Relaxed structures: TaGa

In TaGa, every Ta atom was replaced by V, Fe, Nb or Mo. Each began in the structure of TaGa, and the atoms and the lattice relaxed within its symmetry.

TaGa (Cmcm), relaxed in r2SCAN+rVV10 (our DFT code):
{"group": "Cmcm", "cell": {"a": 3.488, "b": 9.863, "c": 3.728}, "sites": [["Ga", "4c", 0, 0.4224, 0.25], ["Ta", "4c", 0, 0.1578, 0.25]]}

TaGa (Cmcm), relaxed in HSE12 (our DFT code):
{"group": "Cmcm", "cell": {"a": 3.489, "b": 9.915, "c": 3.741}, "sites": [["Ga", "4c", 0, 0.4225, 0.25], ["Ta", "4c", 0, 0.1591, 0.25]]}

VGa (Cmcm), unstable to distortion according to a learned potential, relaxed in BEEF-vdW (VASP):
{"group": "Cmcm", "cell": {"a": 2.714, "b": 10.101, "c": 4.179}, "sites": [["Ga", "4c", 0, 0.4262, 0.25], ["V", "4c", 0, 0.1747, 0.25]]}

VGa (Cmcm), unstable to distortion according to a learned potential, relaxed in r2SCAN+rVV10 (our DFT code):
{"group": "Cmcm", "cell": {"a": 2.679, "b": 10.007, "c": 4.117}, "sites": [["Ga", "4c", 0, 0.4271, 0.25], ["V", "4c", 0, 0.1752, 0.25]]}

VGa (Cmcm), unstable to distortion according to a learned potential, relaxed in HSE12 (our DFT code):
{"group": "Cmcm", "cell": {"a": 2.651, "b": 10.3, "c": 4.061}, "sites": [["Ga", "4c", 0, 0.4272, 0.25], ["V", "4c", 0, 0.1786, 0.25]]}

FeGa (Cmcm), spin-polarized, not the ground state, unstable to distortion according to a learned potential, relaxed in PBEsol (our DFT code):
{"group": "Cmcm", "cell": {"a": 2.599, "b": 9.376, "c": 4.091}, "sites": [["Fe", "4c", 0, 0.1612, 0.25], ["Ga", "4c", 0, 0.4153, 0.25]]}

FeGa (Cmcm), spin-polarized, not the ground state, unstable to distortion according to a learned potential, relaxed in BEEF-vdW (VASP):
{"group": "Cmcm", "cell": {"a": 2.675, "b": 9.469, "c": 4.223}, "sites": [["Fe", "4c", 0, 0.155, 0.25], ["Ga", "4c", 0, 0.4118, 0.25]]}

FeGa (Cmcm), spin-polarized, not the ground state, unstable to distortion according to a learned potential, relaxed in r2SCAN+rVV10 (our DFT code):
{"group": "Cmcm", "cell": {"a": 2.631, "b": 9.396, "c": 4.229}, "sites": [["Fe", "4c", 0, 0.154, 0.25], ["Ga", "4c", 0, 0.4119, 0.25]]}

FeGa (Cmcm), spin-polarized, not the ground state, unstable to distortion according to a learned potential, relaxed in HSE06 (our DFT code):
{"group": "Cmcm", "cell": {"a": 2.697, "b": 9.733, "c": 4.319}, "sites": [["Fe", "4c", 0, 0.1484, 0.25], ["Ga", "4c", 0, 0.4064, 0.25]]}

FeGa (Cmcm), spin-polarized, not the ground state, unstable to distortion according to a learned potential, relaxed in HSE12 (our DFT code):
{"group": "Cmcm", "cell": {"a": 2.709, "b": 9.775, "c": 4.344}, "sites": [["Fe", "4c", 0, 0.1476, 0.25], ["Ga", "4c", 0, 0.4058, 0.25]]}

NbGa (Cmcm), relaxed in BEEF-vdW (VASP):
{"group": "Cmcm", "cell": {"a": 3.541, "b": 10.032, "c": 3.79}, "sites": [["Ga", "4c", 0, 0.4208, 0.25], ["Nb", "4c", 0, 0.1565, 0.25]]}

NbGa (Cmcm), relaxed in r2SCAN+rVV10 (our DFT code):
{"group": "Cmcm", "cell": {"a": 3.533, "b": 9.899, "c": 3.738}, "sites": [["Ga", "4c", 0, 0.4212, 0.25], ["Nb", "4c", 0, 0.1554, 0.25]]}

NbGa (Cmcm), relaxed in HSE06 (our DFT code):
{"group": "Cmcm", "cell": {"a": 3.521, "b": 9.945, "c": 3.746}, "sites": [["Ga", "4c", 0, 0.4211, 0.25], ["Nb", "4c", 0, 0.1572, 0.25]]}

NbGa (Cmcm), relaxed in HSE12 (our DFT code):
{"group": "Cmcm", "cell": {"a": 3.517, "b": 9.932, "c": 3.74}, "sites": [["Ga", "4c", 0, 0.4213, 0.25], ["Nb", "4c", 0, 0.1573, 0.25]]}

MoGa (Cmcm), unstable to distortion according to a learned potential, relaxed in PBEsol (our DFT code):
{"group": "Cmcm", "cell": {"a": 2.723, "b": 10.011, "c": 4.34}, "sites": [["Ga", "4c", 0, 0.4303, 0.25], ["Mo", "4c", 0, 0.1733, 0.25]]}

MoGa (Cmcm), unstable to distortion according to a learned potential, relaxed in BEEF-vdW (VASP):
{"group": "Cmcm", "cell": {"a": 2.759, "b": 10.148, "c": 4.414}, "sites": [["Ga", "4c", 0, 0.4302, 0.25], ["Mo", "4c", 0, 0.1734, 0.25]]}

MoGa (Cmcm), unstable to distortion according to a learned potential, relaxed in r2SCAN+rVV10 (our DFT code):
{"group": "Cmcm", "cell": {"a": 2.727, "b": 10.013, "c": 4.362}, "sites": [["Ga", "4c", 0, 0.4306, 0.25], ["Mo", "4c", 0, 0.1731, 0.25]]}

MoGa (Cmcm), unstable to distortion according to a learned potential, relaxed in HSE06 (our DFT code):
{"group": "Cmcm", "cell": {"a": 2.702, "b": 10.046, "c": 4.403}, "sites": [["Ga", "4c", 0, 0.4316, 0.25], ["Mo", "4c", 0, 0.1753, 0.25]]}

MoGa (Cmcm), unstable to distortion according to a learned potential, relaxed in HSE12 (our DFT code):
{"group": "Cmcm", "cell": {"a": 2.699, "b": 10.007, "c": 4.405}, "sites": [["Ga", "4c", 0, 0.4318, 0.25], ["Mo", "4c", 0, 0.1754, 0.25]]}

VGa (Cmcm), held on the lattice of TaGa, relaxed in r2SCAN (our DFT code):
{"group": "Cmcm", "cell": {"a": 3.5, "b": 9.893, "c": 3.737}, "sites": [["Ga", "4c", 0, 0.4155, 0.25], ["V", "4c", 0, 0.1584, 0.25]]}

VGa (Cmcm), held on the lattice of TaGa, relaxed in PBEsol (our DFT code):
{"group": "Cmcm", "cell": {"a": 3.47, "b": 9.866, "c": 3.73}, "sites": [["Ga", "4c", 0, 0.4149, 0.25], ["V", "4c", 0, 0.1576, 0.25]]}

VGa (Cmcm), held on the lattice of TaGa, relaxed in BEEF-vdW (VASP):
{"group": "Cmcm", "cell": {"a": 3.494, "b": 10.026, "c": 3.79}, "sites": [["Ga", "4c", 0, 0.4151, 0.25], ["V", "4c", 0, 0.1594, 0.25]]}

VGa (Cmcm), held on the lattice of TaGa, relaxed in r2SCAN+rVV10 (our DFT code):
{"group": "Cmcm", "cell": {"a": 3.487, "b": 9.863, "c": 3.729}, "sites": [["Ga", "4c", 0, 0.4156, 0.25], ["V", "4c", 0, 0.1582, 0.25]]}

VGa (Cmcm), held on the lattice of TaGa, relaxed in HSE06 (our DFT code):
{"group": "Cmcm", "cell": {"a": 3.491, "b": 9.932, "c": 3.746}, "sites": [["Ga", "4c", 0, 0.4164, 0.25], ["V", "4c", 0, 0.1636, 0.25]]}

VGa (Cmcm), held on the lattice of TaGa, relaxed in HSE12 (our DFT code):
{"group": "Cmcm", "cell": {"a": 3.49, "b": 9.914, "c": 3.741}, "sites": [["Ga", "4c", 0, 0.4167, 0.25], ["V", "4c", 0, 0.1644, 0.25]]}
